Pb2CoZnO4 (P4/mmm)

Pb2CoZnO4 was built from Pb2CuHgO4 (P4/mmm; itself made from HgBa2CuO4 by substitution) by replacing Cu by Co, then replacing Hg by Zn.

Method
PBEsol: plane-wave DFT (Quantum ESPRESSO), gave the structure
MACE-MPA-0: machine-learned potential, relaxed for itself
r2SCAN: meta-GGA DFT (our DFT code), at the PBEsol geometry

Computing times, on virtual CPUs of a shared Intel Xeon (Granite Rapids) server
Method | k-points | One run
PBEsol (Quantum ESPRESSO) | 10×10×4 | 2.9 min on 8 CPUs
r2SCAN (our DFT code) | 10×10×4 | not given
MACE-MPA-0 | n/a | under 1 s on 1 CPU
One run is the wall time to compute the 8-atom cell from scratch, at fixed geometry with those k-points, plus any analysis of its bands, orbitals and charges, which differs between methods.

The cell's proportions changed by 24% as it relaxed. A machine-learned potential finds that this structure, once disturbed, distorts and gains at least 61 meV per atom. The density of states is a broadened average over interpolated bands, and can be 20% or more from the value at the Fermi level itself. PBEsol often misses the gap of magnetic compounds like this one. Bulk Pb2CoZnO4 was computed with parallel spins. At its relaxed geometry under PBEsol, one antiparallel start ends about 250 meV per magnetic atom higher, and no other order was tried.

Structure
The crystal is tetragonal (P4/mmm). Its primitive cell in extended XYZ format, in Å:
8
Lattice="3.8517 0 0 0 3.8517 0 0 0 7.9226" pbc="T T T"
O 0 0 6.137
O 0 0 1.786
O 0 1.926 3.961
O 1.926 0 3.961
Co 0 0 3.961
Zn 0 0 0
Pb 1.926 1.926 5.65
Pb 1.926 1.926 2.273

Properties
Formation energy (eV/atom): PBEsol gives −0.888
Spin moment per atom (μB): PBEsol gives 0.25, r2SCAN gives 0.31
Volume per atom (Å³): PBEsol gives 14.69, MACE-MPA-0 gives 16.28
Density of states at E_F (states/eV per atom): PBEsol gives 0.50, r2SCAN gives 0.29

It has no band gap in PBEsol, and the states at the Fermi level are mainly Co d.

Stability
At 0 K, MACE-MPA-0 finds it unstable, with imaginary vibration at the zone centre (down to 92i cm⁻¹).